Cubic TaWMoRu from first principles

The starting structure is that of Ta2MoRu (Fm-3m), with 1/2 of the Ta replaced by W in one ordered arrangement.

The geometry is from PBEsol (GPAW, 550 eV cutoff) under symmetry constraints. Single-point runs followed with LAK (VASP). Values from the machine-learned potential MACE-MPA-0 follow a separate relaxation.

Computing times, on virtual CPUs of a shared server
Method | k-points | One run
PBEsol (GPAW) | 10×10×10 | 85 s on 2 CPUs
LAK (VASP) | 10×10×10 | not given
MACE-MPA-0 | n/a | under 1 s on 1 CPU
One run is the wall time to compute the 4-atom cell from scratch, at fixed geometry with those k-points, plus any analysis of its bands, orbitals and charges, which differs between methods.

The density of states is a broadened average over interpolated bands, and can be 20% or more from the value at the Fermi level itself. The Fermi velocity is from interpolated bands, which at times puts it 10 to 20% too low.

The crystal is cubic (F-43m). Its primitive cell in extended XYZ format, in Å:
4
Lattice="-2.2182 -2.2182 3.137 0 -4.4364 0 2.2182 -2.2182 3.137" pbc="T T T"
Mo 0 -4.436 3.137
Ru 0 0 0
Ta 0 -6.655 4.706
W 0 -2.218 1.569

Property | PBEsol | MACE-MPA-0 | LAK
Formation energy (eV/atom) | −0.085 | −0.091 | n/a
Volume per atom (Å³) | 15.44 | 15.89 | n/a
Bulk modulus (GPa) | 287 | 294 | n/a
Density of states at E_F (states/eV per atom) | 0.77 | n/a | 0.61
Shear modulus (GPa) | 122 | 95 | n/a
Debye temperature from elasticity (K) | 380 | 338 | n/a
Highest phonon at Γ (cm⁻¹) | 234 | 214 | n/a
Mean Fermi velocity (10⁵ m/s) | 4.0 | n/a | 4.3

It has no band gap in PBEsol, and the states at the Fermi level are mainly Ru d and W d.

At 0 K, PBEsol finds no imaginary vibration at the zone centre.